Relaxed structures: Y2PdAg

The amount of Pb in Y2PdAg was varied, by putting it in place of one Ag atom in cells of 32 and 16 atoms. In each cell the atoms and the lattice relaxed.

Y2PdAg (Fm-3m), relaxed in r2SCAN+rVV10:
{"group": "Fm-3m", "cell": {"a": 7.083}, "sites": [["Ag", "4b", 0, 0, 0.5], ["Pd", "4a", 0, 0, 0], ["Y", "8c", 0.25, 0.25, 0.25]]}

Pb substituting for Ag in Y2PdAg (Fm-3m), 12.5% Pb, relaxed in r2SCAN:
{"group": "Fm-3m", "cell": {"a": 14.298}, "sites": [["Ag", "4a", 0, 0, 0], ["Ag", "24d", 0, 0.25, 0.25], ["Pb", "4b", 0, 0, 0.5], ["Pd", "8c", 0.25, 0.25, 0.25], ["Pd", "24e", 0, 0, 0.2489], ["Y", "32f", 0.1242, 0.1242, 0.1242], ["Y", "32f", 0.1281, 0.1281, 0.3719]]}

Pb substituting for Ag in Y2PdAg (Fm-3m), 12.5% Pb, relaxed in PBEsol:
{"group": "Fm-3m", "cell": {"a": 14.142}, "sites": [["Ag", "4a", 0, 0, 0], ["Ag", "24d", 0, 0.25, 0.25], ["Pb", "4b", 0, 0, 0.5], ["Pd", "8c", 0.25, 0.25, 0.25], ["Pd", "24e", 0, 0, 0.2505], ["Y", "32f", 0.124, 0.124, 0.124], ["Y", "32f", 0.1282, 0.1282, 0.3718]]}

Pb substituting for Ag in Y2PdAg (Fm-3m), 12.5% Pb, relaxed in r2SCAN+rVV10:
{"group": "Fm-3m", "cell": {"a": 14.228}, "sites": [["Ag", "4a", 0, 0, 0], ["Ag", "24d", 0, 0.25, 0.25], ["Pb", "4b", 0, 0, 0.5], ["Pd", "8c", 0.25, 0.25, 0.25], ["Pd", "24e", 0, 0, 0.2495], ["Y", "32f", 0.1242, 0.1242, 0.1242], ["Y", "32f", 0.1282, 0.1282, 0.3718]]}

Pb substituting for Ag in Y2PdAg (Fm-3m), 25% Pb, relaxed in r2SCAN:
{"group": "Pm-3m", "cell": {"a": 7.18}, "sites": [["Ag", "3d", 0, 0, 0.5], ["Pb", "1b", 0.5, 0.5, 0.5], ["Pd", "1a", 0, 0, 0], ["Pd", "3c", 0, 0.5, 0.5], ["Y", "8g", 0.2454, 0.2454, 0.2454]]}

Pb substituting for Ag in Y2PdAg (Fm-3m), 25% Pb, relaxed in PBEsol:
{"group": "Pm-3m", "cell": {"a": 7.101}, "sites": [["Ag", "3d", 0, 0, 0.5], ["Pb", "1b", 0.5, 0.5, 0.5], ["Pd", "1a", 0, 0, 0], ["Pd", "3c", 0, 0.5, 0.5], ["Y", "8g", 0.2452, 0.2452, 0.2452]]}

Pb substituting for Ag in Y2PdAg (Fm-3m), 25% Pb, relaxed in r2SCAN+rVV10:
{"group": "Pm-3m", "cell": {"a": 7.146}, "sites": [["Ag", "3d", 0, 0, 0.5], ["Pb", "1b", 0.5, 0.5, 0.5], ["Pd", "1a", 0, 0, 0], ["Pd", "3c", 0, 0.5, 0.5], ["Y", "8g", 0.2454, 0.2454, 0.2454]]}
